Relaxed structures: ScCu2GaO4

Biaxial strain was applied to ScCu2GaO4 in the (0001) plane. Positive strain is tensile. The atoms and the rest of the lattice relaxed, so that the only stress is the imposed one.

ScCu2GaO4 (P-3m1), +0.75% biaxial strain in the (0001) plane, relaxed in r2SCAN (VASP):
{"group": "P-3m1", "cell": {"a": 3.123, "c": 11.407}, "sites": [["Cu", "2d", "1/3", "2/3", 0.2539], ["Ga", "1b", 0, 0, 0.5], ["O", "2d", "1/3", "2/3", 0.0933], ["O", "2d", "1/3", "2/3", 0.416], ["Sc", "1a", 0, 0, 0]]}

ScCu2GaO4 (P-3m1), +0.75% biaxial strain in the (0001) plane, relaxed in PBEsol (VASP):
{"group": "P-3m1", "cell": {"a": 3.115, "c": 11.348}, "sites": [["Cu", "2d", "1/3", "2/3", 0.2532], ["Ga", "1b", 0, 0, 0.5], ["O", "2d", "1/3", "2/3", 0.0929], ["O", "2d", "1/3", "2/3", 0.4152], ["Sc", "1a", 0, 0, 0]]}

ScCu2GaO4 (P-3m1), +1.5% biaxial strain in the (0001) plane, relaxed in r2SCAN (VASP):
{"group": "P-3m1", "cell": {"a": 3.146, "c": 11.367}, "sites": [["Cu", "2d", "1/3", "2/3", 0.2539], ["Ga", "1b", 0, 0, 0.5], ["O", "2d", "1/3", "2/3", 0.0928], ["O", "2d", "1/3", "2/3", 0.4164], ["Sc", "1a", 0, 0, 0]]}

ScCu2GaO4 (P-3m1), +1.5% biaxial strain in the (0001) plane, relaxed in PBEsol (VASP):
{"group": "P-3m1", "cell": {"a": 3.139, "c": 11.307}, "sites": [["Cu", "2d", "1/3", "2/3", 0.2532], ["Ga", "1b", 0, 0, 0.5], ["O", "2d", "1/3", "2/3", 0.0923], ["O", "2d", "1/3", "2/3", 0.4156], ["Sc", "1a", 0, 0, 0]]}

ScCu2GaO4 (P-3m1), +2.25% biaxial strain in the (0001) plane, relaxed in r2SCAN (VASP):
{"group": "P-3m1", "cell": {"a": 3.169, "c": 11.326}, "sites": [["Cu", "2d", "1/3", "2/3", 0.2539], ["Ga", "1b", 0, 0, 0.5], ["O", "2d", "1/3", "2/3", 0.0923], ["O", "2d", "1/3", "2/3", 0.4169], ["Sc", "1a", 0, 0, 0]]}

ScCu2GaO4 (P-3m1), +2.25% biaxial strain in the (0001) plane, relaxed in PBEsol (VASP):
{"group": "P-3m1", "cell": {"a": 3.162, "c": 11.264}, "sites": [["Cu", "2d", "1/3", "2/3", 0.2531], ["Ga", "1b", 0, 0, 0.5], ["O", "2d", "1/3", "2/3", 0.0918], ["O", "2d", "1/3", "2/3", 0.4161], ["Sc", "1a", 0, 0, 0]]}

ScCu2GaO4 (P-3m1), +2.25% biaxial strain in the (0001) plane, other dimensions held, relaxed in r2SCAN (VASP):
{"group": "P-3m1", "cell": {"a": 3.169, "c": 11.449}, "sites": [["Cu", "2d", "1/3", "2/3", 0.2538], ["Ga", "1b", 0, 0, 0.5], ["O", "2d", "1/3", "2/3", 0.0926], ["O", "2d", "1/3", "2/3", 0.4164], ["Sc", "1a", 0, 0, 0]]}

ScCu2GaO4 (P-3m1), +2.25% biaxial strain in the (0001) plane, other dimensions held, relaxed in PBEsol (VASP):
{"group": "P-3m1", "cell": {"a": 3.162, "c": 11.39}, "sites": [["Cu", "2d", "1/3", "2/3", 0.253], ["Ga", "1b", 0, 0, 0.5], ["O", "2d", "1/3", "2/3", 0.0921], ["O", "2d", "1/3", "2/3", 0.4155], ["Sc", "1a", 0, 0, 0]]}
